Computed properties of Mg2Cd2HgTe2Se3 (P1)

Mg2Cd2HgTe2Se3 was derived from Mg2Cd2HgTe5 (C2; itself made from CdTe by substitution) by replacing 60% of the Te by Se in an ordered pattern.

Our DFT code relaxed the cell in r2SCAN, with our DFT code's soft PAW datasets, plane waves to 500 eV, Gaussian smearing of 0.02 eV. That geometry also served for the hybrid HSE06@PBE (GPAW). A copy was also relaxed with PBEsol (our DFT code).

Computing times, on virtual CPUs of a shared Intel Xeon (Granite Rapids) server
Method | k-points | One run
r2SCAN (our DFT code) | 5×5×4 | 3.3 min on 6 CPUs
r2SCAN (GPAW) | 5×5×4 | not given
PBEsol (our DFT code) | 5×5×4 | 3.1 min on 4 CPUs
r2SCAN+D3(BJ)-ATM (our DFT code) | 5×5×4 | 2.9 min on 2 CPUs
HSE06@PBE (GPAW) | 3×3×2 | not given
One run is the wall time to compute the 10-atom cell from scratch, at fixed geometry with those k-points, plus any analysis of its bands, orbitals and charges, which differs between methods.

Spin-orbit coupling is left out of the properties listed below, though the crystal holds Hg and Te.

The crystal is triclinic (P1). Its primitive cell in extended XYZ format, in Å:
10
Lattice="7.0073 -3.1255 -0.0036 7.0102 3.132 -0.0061 -7.0136 -0.006 6.9665" pbc="T T T"
Mg -2.1 0.834 6.262
Mg 9.217 0.601 0.83
Cd 7.628 0.625 4.765
Cd -0.726 0.533 2.124
Te 2.836 2.214 5.605
Te 6.998 -0.863 0.012
Se 1.392 -0.988 2.726
Se 5.598 -0.988 4.149
Se 4.195 2.182 1.375
Hg 3.492 0.55 3.452

Mg has 2 Se at 2.57 to 2.58 and 2 Te at 2.78 to 2.80 Å; Hg has 3 Se at 2.70 to 2.73 and 1 Te at 2.80 Å.

At 0 K, PBEsol finds no imaginary vibration at the zone centre. Its r2SCAN energy of mixing from Mg2Cd2HgTe5 and Mg2Cd2HgSe5 in the C2 structure is +20 meV/atom.

Property | r2SCAN | HSE06@PBE | PBEsol
Band gap (eV) | 1.38 | 1.66 | 0.85
Formation energy (eV/atom) | −0.817 | n/a | −0.634
Volume per atom (Å³) | 30.53 | n/a | 29.92
Harmonic-mean electron mass (m_e) | 0.139 | n/a | n/a
Harmonic-mean hole mass (m_e) | 0.32 | n/a | n/a

In r2SCAN the gap is direct; the valence edge is mainly Te p and Se p.